Computed properties of PdPtS2 (P-3m1)

This crystal was derived from PdPtTe2 (P-3m1; itself made from PdTe by substitution) by replacing Te by S.

The geometry is from PBEsol (VASP, 450 eV cutoff) under symmetry constraints. Values from the machine-learned potential SevenNet-0, r2SCAN (GPAW) and PBE (GPAW) follow a separate relaxation.

Computing times, on virtual CPUs of a shared server
Method | k-points | One run
PBEsol (VASP) | 11×11×7 | not given
PBE (GPAW) | 11×11×7 | 65 s on 2 CPUs
r2SCAN (GPAW) | 11×11×7 | 2.1 min on 2 CPUs
SevenNet-0 | n/a | under 1 s on 1 CPU
One run is the wall time to compute the 4-atom cell from scratch, at fixed geometry with those k-points, plus any analysis of its bands, orbitals and charges, which differs between methods.

A machine-learned potential finds that this structure, once disturbed, distorts and gains at least 97 meV per atom. The density of states is a broadened average over interpolated bands, and can be 20% or more from the value at the Fermi level itself. PBEsol: This metal's phonons change too much with the k-mesh or smearing to give. The formation energy's elemental references include the S8 molecule. The Fermi velocity is from interpolated bands, which at times puts it 10 to 20% too low.

Property | Method and value
Formation energy (eV/atom) | PBEsol gives −0.173, SevenNet-0 gives −0.179, PBE gives −0.101
Volume per atom (Å³) | PBEsol gives 16.05, SevenNet-0 gives 16.72, r2SCAN gives 16.62, PBE gives 16.85
Density of states at E_F (states/eV per atom) | PBEsol gives 0.42, r2SCAN gives 0.38, PBE gives 0.42
Mean Fermi velocity (10⁵ m/s) | PBEsol gives 3.7, r2SCAN gives 3.7, PBE gives 3.5

It has no band gap in PBEsol, and the states at the Fermi level are mainly Pd d, S p and Pt d.

At 0 K, PBEsol finds it unstable against strain.

{"space_group": "P-3m1 (No. 164)", "abc_angstrom": [3.618, 3.618, 5.663], "angles": [90, 90, 120], "sites": [["Pd", "1b", 0, 0, 0.5], ["S", "2d", 0.3333, 0.6667, 0.2289], ["Pt", "1a", 0, 0, 0]]}